Trigonal GaSc4InN6 from first principles

This crystal was derived from YSc4InN6 (P3m1; itself made from ScN by substitution) by replacing Y by Ga.

How was it computed?
We optimised the atoms and lattice with plane-wave r2SCAN in our DFT code, keeping the symmetry. We then ran the hybrid HSE06 (VASP) on the result.

Computing times, on virtual CPUs of a shared AMD EPYC server
Method | k-points | One run
r2SCAN (our DFT code) | 9×9×2 | 41 s on 1 CPU
r2SCAN+D3(BJ)-ATM (our DFT code) | 9×9×2 | 58 s on 2 CPUs
TASK (VASP) | 9×9×2 | not given
DD-r2SCANH (our DFT code) | 5×5×1 | 50 s on 1 CPU
HSE06 (VASP) | 5×5×1 | not given
One run is the wall time to compute the 12-atom cell from scratch, at fixed geometry with those k-points, plus any analysis of its bands, orbitals and charges, which differs between methods. One run of DD-r2SCANH (our DFT code) leaves out the run for its permittivity.

For the thermal conductivity, force constants were fitted to randomly displaced supercells, with k-meshes of their own, for the phonons' Boltzmann equation with three-phonon, four-phonon and isotope scattering. The crystal is perfect, ordered and at its 0 K volume, and conduction and scattering by electrons are left out. With r2SCAN or PBEsol, half of about 90 measured crystals came within a fifth and nine in ten within a factor of 2, not counting the softest and most anharmonic, for which no value is given. Heat that tunnels between modes is added, by Wigner's formula. A random alloy can conduct several times less than an ordered one, and tens of times less if its masses differ widely. A learned potential lacks long-range dipole forces, and is typically 10 to 25% from DFT.

Where are the atoms?
Trigonal, P3m1 (No. 156), with a = 3.176 Å, c = 15.455 Å
N 1c (2/3, 1/3, 0.0839), 1a (0, 0, 0.2521), 1b (1/3, 2/3, 0.4202), 1c (2/3, 1/3, 0.5866), 1a (0, 0, 0.7382), 1b (1/3, 2/3, 0.9180)
Sc 1a (0, 0, 0.9998), 1b (1/3, 2/3, 0.1682), 1c (2/3, 1/3, 0.3364), 1a (0, 0, 0.5048)
Ga 1b (1/3, 2/3, 0.6627)
In 1c (2/3, 1/3, 0.8291)

What is known of its stability?
At 0 K, r2SCAN finds no imaginary vibration at the zone centre.

What does the calculation predict?
Property | Method and value
Band gap (eV) | r2SCAN gives 0.86, HSE06 gives 1.50
Formation energy (eV/atom) | r2SCAN gives −1.458
Volume per atom (Å³) | r2SCAN gives 11.25
Mean lattice thermal conductivity at 300 K (W/(m K)) | r2SCAN gives 6.89

In r2SCAN the gap is indirect; the valence edge is mainly N p; the conduction edge is mainly Sc d. Local-orbital LDA in the program CP2K disagrees on the band gap, giving 0.34 eV. AM05 in the program VASP disagrees on the band gap, giving 0.38 eV.